Hexagonal Sc2Cr3Co9As7 from first principles

The starting structure is that of Sc2Co12P7 (P-6), with the Co on one of its sites replaced by Cr, and P replaced by As.

VASP relaxed the atoms and the lattice in PBE, with PBE PAW potentials (Sc_sv, Cr_pv, Co, As), a 520 eV cutoff, Gaussian smearing of 0.1 eV and 3×3×7 k-points along the computed cell's own vectors. The spins are collinear and spin–orbit coupling is left out, so no moment has an orbital part. An atom's moment is the part within a sphere round it, so the atoms' moments needn't add up to the cell's. In a test, such moments on V to Ni lay typically 0.2 to 0.4 μB from measured ordered moments. In a test, a search of spin orders like the one below ended with antiparallel spins for three in four known antiferromagnets, and with parallel ones for seven in eight ferromagnets.

Computing times, on virtual CPUs of a shared server
Method | k-points | Work | Runs | Total CPU time
PBE (VASP) | 3×3×7 | 1 cell of 21 atoms, relaxed | 5 | 8.8 h
A total includes any relaxation, mostly from another method's geometry, and further runs for band edges, spin states, other properties or references, whose cells and meshes can differ.

The PBE formation energy is against the pure elements, each relaxed by the same method, and has no fitted corrections. In a test on known compounds, such values lay typically 0.05 eV per atom from measured enthalpies, and over 0.18 in one case of ten. It doesn't show whether the crystal is stable against other compounds.

Net spin moment of the 21-atom cell: PBE gives 3.95 μB
Formation energy: PBE gives −0.357 eV/atom
Volume: PBE gives 13.52 Å³ per atom

In PBE the state given has antiparallel spins that don't cancel, and no gap or one of under 0.1 eV. Its spins started with sizes of 3 μB on Cr and 2.5 μB on Co. The crystal was first relaxed from a start with parallel spins, and two other patterns of signs were then tried at that geometry. The first state is the one given. The nearest other had antiparallel spins that don't cancel, with a net moment of 1.50 μB for this cell, and lay 6 meV per atom of Co or Cr above it. So small a difference leaves the true order open. The relaxation kept the symmetry of the atoms and their starting spins. Any distortions of under 0.02 Å were then averaged out.

The crystal is hexagonal, P-6 (No. 174), with a = 9.457 Å, c = 3.666 Å. These and the sites are of the conventional cell, and the computed one has 21 atoms.

Element | Site | Position | Spin moment in PBE (μB)
Sc | 1e | 2/3, 1/3, 0 | −0.03
Sc | 1b | 0, 0, 1/2 | −0.03
Cr | 3j | 0.0550, 0.5104, 0 | 1.87
Co | 3j | 0.2769, 0.2246, 0 | −0.15
Co | 3k | 0.3925, 0.0961, 1/2 | 0.16
Co | 3k | 0.2210, 0.4106, 1/2 | −0.59
As | 3j | 0.0467, 0.2502, 0 | 0.00
As | 3k | 0.6391, 0.0864, 1/2 | −0.03
As | 1c | 1/3, 2/3, 0 | −0.08